Relaxed structures: HfTi3Si8

One point defect at a time was put into HfTi3Si8: Ti-on-Si antisite (next to 2 Hf, 9 Si and 3 Ti); Ti vacancy (site 2 of 2). The perfect cell has 36 atoms. Its lattice was held, and the atoms relaxed.

HfTi3Si8 (C222), relaxed in r2SCAN:
{"group": "C222", "cell": {"a": 4.846, "b": 8.618, "c": 8.337}, "sites": [["Hf", "2c", 0, 0.5, 0.5], ["Si", "4i", 0, 0, 0.3331], ["Si", "4j", 0, 0.5, 0.1568], ["Si", "4k", 0.25, 0.25, 0.5949], ["Si", "4k", 0.25, 0.25, 0.9133], ["Ti", "2a", 0, 0, 0], ["Ti", "4k", 0.25, 0.25, 0.2487]]}

HfTi3Si8 (C222), relaxed in PBEsol:
{"group": "C222", "cell": {"a": 4.824, "b": 8.598, "c": 8.28}, "sites": [["Hf", "2c", 0, 0.5, 0.5], ["Si", "4i", 0, 0, 0.3319], ["Si", "4j", 0, 0.5, 0.1582], ["Si", "4k", 0.25, 0.25, 0.593], ["Si", "4k", 0.25, 0.25, 0.9147], ["Ti", "2a", 0, 0, 0], ["Ti", "4k", 0.25, 0.25, 0.2489]]}

A neutral Ti-on-Si antisite (next to 2 Hf, 9 Si and 3 Ti) in HfTi3Si8 (C222), 36-atom cell, relaxed in r2SCAN:
36
Lattice="0 0 -8.3366 7.2689 -4.3091 0 -7.2689 -4.3091 0" pbc="T T T"
Ti 0.001 -8.614 -8.294
Ti 2.422 -4.313 -8.294
Si -1.237 -6.457 -7.608
Si -3.609 -2.161 -7.608
Si 1.211 -2.155 -7.592
Si -4.816 -4.336 -7.047
Si -0.03 -4.282 -7.047
Si 4.846 -4.309 -7.041
Ti 1.211 -6.464 -6.405
Ti 3.636 -2.179 -6.236
Ti -1.213 -2.13 -6.236
Si -2.423 -4.309 -5.582
Si 0.036 -8.571 -5.507
Si 2.387 -4.356 -5.507
Si 1.211 -2.155 -4.968
Si 3.598 -6.479 -4.928
Si -1.175 -6.448 -4.928
Hf -4.815 -4.374 -4.174
Hf 4.846 -4.309 -4.182
Hf -0.031 -4.244 -4.174
Ti 1.211 -6.464 -3.532
Si 3.636 -2.183 -3.342
Si -1.213 -2.126 -3.342
Si -2.423 -4.309 -2.787
Si 2.414 -4.279 -2.726
Si 0.009 -0.03 -2.726
Ti -1.246 -6.473 -2.054
Ti -3.6 -2.145 -2.054
Ti 1.211 -2.155 -2.037
Si -4.871 -4.287 -1.36
Si 0.025 -4.332 -1.36
Si 4.846 -4.309 -1.304
Si 1.211 -6.464 -0.792
Si 3.635 -2.159 -0.712
Si -1.212 -2.15 -0.712
Ti -2.423 -4.309 -0.026

A neutral Ti-on-Si antisite (next to 2 Hf, 9 Si and 3 Ti) in HfTi3Si8 (C222), 36-atom cell, relaxed in PBEsol:
36
Lattice="0 0 -8.2802 7.2361 -4.299 0 -7.2361 -4.299 0" pbc="T T T"
Ti 0.001 -8.594 -8.241
Ti 2.411 -4.303 -8.241
Si -1.228 -6.443 -7.568
Si -3.596 -2.155 -7.568
Si 1.206 -2.149 -7.552
Si -4.798 -4.324 -6.988
Si -0.026 -4.274 -6.988
Si 4.824 -4.299 -6.981
Ti 1.206 -6.448 -6.354
Ti 3.62 -2.172 -6.194
Ti -1.208 -2.127 -6.194
Si -2.412 -4.299 -5.552
Si 0.031 -8.556 -5.485
Si 2.381 -4.34 -5.485
Si 3.589 -6.462 -4.886
Si -1.177 -6.435 -4.886
Si 1.206 -2.149 -4.917
Hf 4.824 -4.299 -4.153
Hf -4.797 -4.355 -4.145
Hf -0.027 -4.243 -4.145
Ti 1.206 -6.448 -3.505
Si 3.618 -2.175 -3.336
Si -1.206 -2.124 -3.336
Si -2.412 -4.299 -2.759
Si 2.404 -4.272 -2.703
Si 0.008 -0.027 -2.703
Ti -1.236 -6.458 -2.044
Ti -3.588 -2.14 -2.044
Ti 1.206 -2.149 -2.026
Si -4.842 -4.282 -1.351
Si 0.018 -4.316 -1.351
Si 4.824 -4.299 -1.307
Si 1.206 -6.448 -0.778
Si 3.618 -2.154 -0.695
Si -1.206 -2.145 -0.695
Ti -2.412 -4.299 -0.024

A neutral Ti vacancy (site 2 of 2) in HfTi3Si8 (C222), 36-atom cell, relaxed in r2SCAN:
{"group": "C222", "cell": {"a": 8.618, "b": 14.538, "c": 8.337}, "sites": [["Hf", "2c", 0, 0.5, 0.5], ["Hf", "4h", 0, 0.1672, 0.5], ["Si", "4i", 0, 0, 0.3424], ["Si", "4j", 0, 0.5, 0.1548], ["Si", "4k", 0.25, 0.25, 0.5962], ["Si", "4k", 0.25, 0.25, 0.9151], ["Si", "8l", 0.0013, 0.333, 0.3298], ["Si", "8l", 0.0014, 0.1669, 0.8438], ["Si", "8l", 0.2427, 0.0773, 0.0767], ["Si", "8l", 0.2498, 0.0835, 0.3997], ["Ti", "4g", 0, 0.3338, 0], ["Ti", "4k", 0.25, 0.25, 0.2443], ["Ti", "8l", 0.2484, 0.4168, 0.7474]]}

A neutral Ti vacancy (site 2 of 2) in HfTi3Si8 (C222), 36-atom cell, relaxed in PBEsol:
{"group": "C222", "cell": {"a": 8.598, "b": 14.472, "c": 8.28}, "sites": [["Hf", "2c", 0, 0.5, 0.5], ["Hf", "4h", 0, 0.167, 0.5], ["Si", "4i", 0, 0, 0.338], ["Si", "4j", 0, 0.5, 0.1559], ["Si", "4k", 0.25, 0.25, 0.594], ["Si", "4k", 0.25, 0.25, 0.9164], ["Si", "8l", 0.0013, 0.3331, 0.3293], ["Si", "8l", 0.0014, 0.167, 0.8423], ["Si", "8l", 0.2422, 0.0776, 0.0767], ["Si", "8l", 0.2498, 0.0834, 0.402], ["Ti", "4g", 0, 0.3339, 0], ["Ti", "4k", 0.25, 0.25, 0.2446], ["Ti", "8l", 0.2482, 0.4167, 0.7473]]}
